Monoclinic ScIn3B2N6 from first principles

This crystal was modelled from ScIn3Al2N6 (Cm; itself made from AlN by substitution) by replacing Al by B.

Method
We optimised the atoms and lattice with plane-wave PBEsol in VASP, keeping the symmetry. We then ran SCAN (VASP) on the result. For comparison we relaxed it with the machine-learned potential PET-OMat-S.

Computing times, on virtual CPUs of a shared server
Method | k-points | One run
PBEsol (VASP) | 7×7×3 | 5.4 min on 1 CPU
SCAN (VASP) | 7×7×3 | 7.2 min on 2 CPUs
PET-OMat-S | n/a | under 1 s on 1 CPU
One run is the wall time to compute the 12-atom cell from scratch, at fixed geometry with those k-points, plus any analysis of its bands, orbitals and charges, which differs between methods.

A machine-learned potential finds that this structure, once disturbed, distorts and gains at least 251 meV per atom.

Structure
The crystal is monoclinic, Cm (No. 8), with a = 11.759 Å, b = 3.186 Å, c = 7.828 Å, β = 107.9°. Its sites are N 2a (0.7584, 0, 0.584), 2a (0.9946, 0, 0.679), 2a (0.0959, 0, 0.319), 2a (0.3135, 0, 0.332), 2a (0.3906, 0, 0.869), 2a (0.6883, 0, 0.989); B 2a (0.2297, 0, 0.444), 2a (0.8856, 0, 0.744); Sc 2a (0.2907, 0, 0.054); In 2a (0.6190, 0, 0.711), 2a (0.9360, 0, 0.402), 2a (0.5576, 0, 0.113). Sc has 4 N at 1.97 to 2.13 Å; In has 4 N at 2.06 to 2.28 Å; B has 4 N at 1.51 to 1.90 Å.

Properties
Band gap (eV): PBEsol gives 0.51, SCAN gives 0.71
Formation energy (eV/atom): PBEsol gives −0.282, PET-OMat-S gives −0.195
Volume per atom (Å³): PBEsol gives 11.63, PET-OMat-S gives 12.09
Harmonic-mean electron mass (m_e): PBEsol gives 0.193, SCAN gives 0.211
Harmonic-mean hole mass (m_e): PBEsol gives 0.32, SCAN gives 0.36

In PBEsol the gap is direct; the valence edge is mainly N p.

Stability
At 0 K, PET-OMat-S finds it unstable, with imaginary vibration at the zone centre (down to 457i cm⁻¹).